Relaxed structures: PtSi

Films of PtSi were cut with (100), (110) or (101) faces. Each has the bulk's composition, and bare surfaces. The in-plane lattice was held at the bulk's, and all atoms relaxed.

PtSi (I4/mcm), relaxed in r2SCAN:
{"group": "I4/mcm", "cell": {"a": 8.233, "c": 4.63}, "sites": [["Pt", "8h", 0.1756, 0.3244, 0.5], ["Si", "8h", 0.1134, 0.3866, 0]]}

PtSi (I4/mcm), relaxed in PBEsol:
{"group": "I4/mcm", "cell": {"a": 8.217, "c": 4.613}, "sites": [["Pt", "8h", 0.1761, 0.3239, 0.5], ["Si", "8h", 0.1135, 0.3865, 0]]}

The (100) surface of PtSi (I4/mcm), 8.2 Å film, relaxed in r2SCAN:
16
Lattice="8.2326 0 0 0 4.6296 0 0 0 20.0033" pbc="T T F"
Pt 7.297 0 6.488
Pt 0.935 2.315 6.488
Si 1.391 0 6.975
Si 6.842 2.315 6.975
Si 7.362 0 8.897
Si 0.87 2.315 8.897
Pt 1.49 0 9.359
Pt 6.742 2.315 9.359
Pt 5.607 0 10.644
Pt 2.626 2.315 10.644
Si 3.246 0 11.106
Si 4.987 2.315 11.106
Si 5.507 0 13.028
Si 2.725 2.315 13.028
Pt 3.181 0 13.516
Pt 5.052 2.315 13.516

The (100) surface of PtSi (I4/mcm), 8.2 Å film, relaxed in PBEsol:
16
Lattice="8.2174 0 0 0 4.6128 0 0 0 20.0033" pbc="T T F"
Pt 7.291 0 6.494
Pt 0.926 2.306 6.494
Si 1.401 0 6.988
Si 6.816 2.306 6.988
Si 7.356 0 8.897
Si 0.862 2.306 8.897
Pt 1.496 0 9.37
Pt 6.721 2.306 9.37
Pt 5.605 0 10.633
Pt 2.613 2.306 10.633
Si 3.247 0 11.106
Si 4.97 2.306 11.106
Si 5.51 0 13.015
Si 2.707 2.306 13.015
Pt 3.183 0 13.509
Pt 5.035 2.306 13.509

The (110) surface of PtSi (I4/mcm), 11.6 Å film, relaxed in r2SCAN:
16
Lattice="4.6296 0 0 -2.3148 5.8213 0 0 0 22.9042" pbc="T T F"
Pt 0 2.911 6.669
Si 2.315 2.911 7.226
Pt 2.315 0.866 8.558
Si 0 1.544 8.615
Si 0 4.278 8.615
Pt 2.315 4.955 8.558
Si 2.315 2.911 9.85
Pt 0 2.911 10.588
Pt 2.315 2.911 12.316
Si 0 2.911 13.055
Pt 0 0.866 14.347
Si 2.315 1.544 14.289
Si 2.315 4.278 14.289
Pt 0 4.955 14.347
Si 0 2.911 15.678
Pt 2.315 2.911 16.235

The (110) surface of PtSi (I4/mcm), 11.6 Å film, relaxed in PBEsol:
16
Lattice="4.6128 0 0 -2.3064 5.8106 0 0 0 22.9042" pbc="T T F"
Pt 0 2.905 6.674
Si 2.306 2.905 7.228
Pt 2.306 0.861 8.559
Si 0 1.541 8.621
Si 0 4.269 8.621
Pt 2.306 4.95 8.559
Si 2.306 2.905 9.851
Pt 0 2.905 10.598
Pt 2.306 2.905 12.306
Si 0 2.905 13.054
Pt 0 0.861 14.345
Si 2.306 1.541 14.283
Si 2.306 4.269 14.283
Pt 0 4.95 14.345
Si 0 2.905 15.676
Pt 2.306 2.905 16.23

The (101) surface of PtSi (I4/mcm), 8.0 Å film, relaxed in r2SCAN:
16
Lattice="6.2647 -0.0014 0 -0.854 6.2062 0 0 0 20.4508" pbc="T T F"
Pt 0.122 3.624 6.623
Si 1.923 5.125 6.798
Si 1.901 2.537 7.716
Pt 3.738 4.02 7.855
Pt 1.878 0.285 8.543
Si -0.25 4.414 8.776
Si 2.232 4.68 9.629
Pt 0.966 2.634 9.948
Pt 4.479 5.033 10.503
Si 0.923 0.36 10.822
Si 0.143 4.072 11.674
Pt 2.027 5.616 11.907
Pt 0.064 1.763 12.596
Si 4.256 5.946 12.735
Si 1.406 0.114 13.653
Pt 5.575 4.331 13.828

The (101) surface of PtSi (I4/mcm), 8.0 Å film, relaxed in PBEsol:
16
Lattice="6.2516 0 0 -0.8509 6.1934 0 0 0 20.4508" pbc="T T F"
Pt 0.108 3.62 6.646
Si 1.91 5.119 6.818
Si 1.906 2.53 7.714
Pt 3.745 4.015 7.844
Pt 1.873 0.29 8.56
Si -0.255 4.409 8.791
Si 2.235 4.664 9.625
Pt 0.967 2.622 9.943
Pt 4.463 5.024 10.508
Si 0.913 0.366 10.825
Si 0.149 4.058 11.659
Pt 2.03 5.605 11.89
Pt 0.065 1.773 12.607
Si 4.244 5.942 12.737
Si 1.408 0.105 13.633
Pt 5.569 4.309 13.805
